Relaxed structures: GeBiSbSe4

One point defect at a time was put into GeBiSbSe4: Se vacancy (next to 3 Sb); Se-on-Sb antisite. The perfect cell has 28 atoms. Its lattice was held, and the atoms relaxed.

A neutral Se-on-Sb antisite in GeBiSbSe4 (R3m), 28-atom cell, relaxed in rev-vdW-DF2 (VASP):
{"group": "R3m", "cell": {"a": 8.13, "c": 38.996}, "sites": [["Bi", "3a", 0, 0, 0.9975], ["Bi", "9b", 0.0003, 0.5001, 0.0043], ["Ge", "3a", 0, 0, 0.4325], ["Ge", "9b", 0.0032, 0.5016, 0.4334], ["Sb", "9b", 0.0012, 0.5006, 0.5738], ["Se", "3a", 0, 0, 0.1322], ["Se", "3a", 0, 0, 0.2889], ["Se", "3a", 0, 0, 0.5428], ["Se", "3a", 0, 0, 0.7142], ["Se", "3a", 0, 0, 0.8668], ["Se", "9b", 0.0044, 0.5022, 0.7126], ["Se", "9b", 0.0085, 0.5042, 0.287], ["Se", "9b", 0.029, 0.5145, 0.8645], ["Se", "9b", 0.1676, 0.3352, 0.466]]}
